Relaxed structures: TaVO5

In TaVO5, every O atom was replaced by S or Se. Each began in the structure of TaVO5, and the atoms and the lattice relaxed within its symmetry.

TaVO5 (P-1), relaxed in vdW-DF-C09 (SIESTA):
{"group": "P-1", "cell": {"a": 4.747, "b": 5.368, "c": 6.546, "alpha": 102.81, "beta": 109.36, "gamma": 91.3}, "sites": [["O", "2i", 0.1094, 0.2504, 0.0194], ["O", "2i", 0.1378, 0.1337, 0.4114], ["O", "2i", 0.29, 0.63, 0.4101], ["O", "2i", 0.3373, 0.5399, 0.7868], ["O", "2i", 0.456, 0.0187, 0.7822], ["Ta", "2i", 0.0808, 0.2424, 0.7164], ["V", "2i", 0.4007, 0.2574, 0.2763]]}

TaVS5 (P-1), relaxed in r2SCAN (our DFT code):
{"group": "P-1", "cell": {"a": 5.741, "b": 6.878, "c": 7.72, "alpha": 75.31, "beta": 69.7, "gamma": 89.66}, "sites": [["S", "2i", 0.0823, 0.2607, 0.9815], ["S", "2i", 0.2219, 0.1027, 0.5637], ["S", "2i", 0.2272, 0.6084, 0.5743], ["S", "2i", 0.3914, 0.4767, 0.1728], ["S", "2i", 0.4418, 0.972, 0.151], ["Ta", "2i", 0.093, 0.1691, 0.2827], ["V", "2i", 0.4269, 0.359, 0.6978]]}

TaVSe5 (P-1), relaxed in vdW-DF-C09 (SIESTA):
{"group": "P-1", "cell": {"a": 5.745, "b": 7.2, "c": 8.011, "alpha": 76.1, "beta": 70.49, "gamma": 89.61}, "sites": [["Se", "2i", 0.0581, 0.2593, 0.9856], ["Se", "2i", 0.1891, 0.5954, 0.5591], ["Se", "2i", 0.2603, 0.0993, 0.5658], ["Se", "2i", 0.3754, 0.9108, 0.1677], ["Se", "2i", 0.4509, 0.4208, 0.1731], ["Ta", "2i", 0.098, 0.1593, 0.2905], ["V", "2i", 0.4134, 0.3494, 0.699]]}
